Relaxed structures: NbTi3Si2Ge2

Shear strain was applied to NbTi3Si2Ge2 between [001] and [010]. The strain is the decrease of the right angle between them, in hundredths of a radian. Indices refer to the conventional cell of the ordered crystal (Pmmm). Only the atoms relaxed in the strained cells.

NbTi3Si2Ge2 (Pmmm), +0.75% shear strain between [001] and [010], relaxed in PBEsol (VASP):
{"group": "P2/m", "cell": {"a": 4.483, "b": 3.606, "c": 7.516, "beta": 90.43}, "sites": [["Ge", "2n", 0.001, 0.5, 0.744], ["Nb", "1a", 0, 0, 0], ["Si", "2m", 0.4997, 0, 0.2504], ["Ti", "1c", 0, 0, 0.5], ["Ti", "1e", 0.5, 0.5, 0], ["Ti", "1h", 0.5, 0.5, 0.5]]}

NbTi3Si2Ge2 (Pmmm), +1.5% shear strain between [001] and [010], relaxed in PBEsol (VASP):
{"group": "P2/m", "cell": {"a": 4.483, "b": 3.606, "c": 7.516, "beta": 90.86}, "sites": [["Ge", "2n", 0.0019, 0.5, 0.744], ["Nb", "1a", 0, 0, 0], ["Si", "2m", 0.4994, 0, 0.2505], ["Ti", "1c", 0, 0, 0.5], ["Ti", "1e", 0.5, 0.5, 0], ["Ti", "1h", 0.5, 0.5, 0.5]]}

NbTi3Si2Ge2 (Pmmm), +2.25% shear strain between [001] and [010], relaxed in PBEsol (VASP):
{"group": "P2/m", "cell": {"a": 4.484, "b": 3.606, "c": 7.516, "beta": 91.29}, "sites": [["Ge", "2n", 0.003, 0.5, 0.744], ["Nb", "1a", 0, 0, 0], ["Si", "2m", 0.499, 0, 0.2505], ["Ti", "1c", 0, 0, 0.5], ["Ti", "1e", 0.5, 0.5, 0], ["Ti", "1h", 0.5, 0.5, 0.5]]}
